Relaxed structures: Ge2InSbTe5

The In and Sb atoms of Ge2InSbTe5 were arranged in different patterns on the sites that they share. All patterns used one cell of 18 atoms with 4 of these sites, and the atoms and the lattice relaxed.

Ge2InSbTe5 (P3m1), relaxed in rev-vdW-DF2 (Quantum ESPRESSO):
{"group": "P3m1", "cell": {"a": 4.244, "c": 17.174}, "sites": [["Ge", "1c", "2/3", "1/3", 0.3365], ["Ge", "1c", "2/3", "1/3", 0.6611], ["In", "1a", 0, 0, 0.1177], ["Sb", "1b", "1/3", "2/3", 0.8873], ["Te", "1a", 0, 0, 0.4198], ["Te", "1a", 0, 0, 0.7841], ["Te", "1b", "1/3", "2/3", 0.2114], ["Te", "1b", "1/3", "2/3", 0.5778], ["Te", "1c", "2/3", "1/3", 0.0043]]}

Ge2InSbTe5 (P-3m1), P-3m1 order with 33% unlike pairs, relaxed in rev-vdW-DF2 (Quantum ESPRESSO):
{"group": "P-3m1", "cell": {"a": 4.239, "c": 34.5}, "sites": [["Ge", "2c", 0, 0, 0.0819], ["Ge", "2c", 0, 0, 0.4193], ["In", "2d", "1/3", "2/3", 0.8088], ["Sb", "2d", "1/3", "2/3", 0.306], ["Te", "2c", 0, 0, 0.2483], ["Te", "2d", "1/3", "2/3", 0.1448], ["Te", "2d", "1/3", "2/3", 0.461], ["Te", "2d", "1/3", "2/3", 0.6422], ["Te", "2d", "1/3", "2/3", 0.9595]]}

Ge2InSbTe5 (P-3m1), P-3m1 order with 0% unlike pairs, relaxed in rev-vdW-DF2 (Quantum ESPRESSO) (doubtful):
{"group": "P-3m1", "cell": {"a": 4.234, "c": 34.586}, "sites": [["Ge", "2c", 0, 0, 0.1644], ["Ge", "2c", 0, 0, 0.3279], ["In", "2d", "1/3", "2/3", 0.0555], ["Sb", "2d", "1/3", "2/3", 0.5588], ["Te", "1a", 0, 0, 0], ["Te", "1b", 0, 0, 0.5], ["Te", "2d", "1/3", "2/3", 0.2059], ["Te", "2d", "1/3", "2/3", 0.3902], ["Te", "2d", "1/3", "2/3", 0.7133], ["Te", "2d", "1/3", "2/3", 0.8975]]}
